Relaxed structures: Si3CGe2

Films of Si3CGe2 with (100) faces were cut to different thicknesses. Each has the bulk's composition, and bare surfaces. Indices refer to the conventional cell of the ordered crystal (I-4m2). The in-plane lattice was held at the bulk's, and all atoms relaxed.

Si3CGe2 (I-4m2), relaxed in PBE (GPAW):
{"group": "I-4m2", "cell": {"a": 3.655, "c": 15.803}, "sites": [["C", "2d", 0, 0.5, 0.75], ["Ge", "4f", 0, 0.5, 0.0933], ["Si", "2a", 0, 0, 0], ["Si", "4e", 0, 0, 0.3124]]}

The (100) surface of Si3CGe2 (I-4m2), 3.6 Å film, relaxed in PBE (GPAW):
12
Lattice="3.6548 0 0 0 15.8021 0 0 0 14.8229" pbc="T T F"
Ge 0 1.466 4.524
Si 1.827 2.485 5.652
Si 0 15.65 6.29
C 1.827 4.091 6.489
Si 0 4.784 6.808
Ge 0 7.079 7.287
Ge 1.827 14.98 7.536
Si 1.827 12.685 8.014
C 0 11.992 8.334
Si 1.827 7.749 8.533
Si 0 10.386 9.171
Ge 1.827 9.367 10.299

The (100) surface of Si3CGe2 (I-4m2), 5.5 Å film, relaxed in PBE (GPAW):
18
Lattice="3.6548 0 0 0 15.8021 0 0 0 16.6457" pbc="T T F"
Ge 0 1.451 5.947
Ge 0 6.169 6.016
C 0 12.16 6.708
Si 1.827 12.686 6.887
Si 1.827 2.704 7.005
Si 1.827 7.369 7.076
Si 0 0.714 8.323
C 1.827 4.049 8.323
Si 0 5.148 8.323
Ge 1.827 9.496 8.323
Si 0 11.188 8.323
Ge 1.827 14.695 8.323
Si 1.827 2.704 9.641
Si 1.827 7.369 9.57
Si 1.827 12.686 9.759
C 0 12.16 9.938
Ge 0 6.169 10.63
Ge 0 1.451 10.699

The (100) surface of Si3CGe2 (I-4m2), 7.3 Å film, relaxed in PBE (GPAW):
24
Lattice="3.6548 0 0 0 15.8021 0 0 0 18.4686" pbc="T T F"
Ge 0 1.809 6.037
Ge 0 5.868 6.365
C 0 12.177 6.627
Si 1.827 12.847 6.586
Si 1.827 7.222 7.054
Si 1.827 2.694 7.368
Si 0 10.906 7.979
Si 0 0.479 8.15
Ge 1.827 9.358 8.067
Ge 1.827 14.689 8.075
Si 0 4.941 8.674
C 1.827 3.923 8.797
C 0 11.824 9.671
Si 1.827 12.842 9.795
Si 1.827 8.38 10.319
Ge 0 1.457 10.401
Ge 0 6.788 10.394
Si 1.827 3.005 10.49
Si 0 10.595 11.1
Si 0 15.123 11.414
C 1.827 4.276 11.841
Si 0 4.946 11.883
Ge 1.827 13.769 12.103
Ge 1.827 9.71 12.431
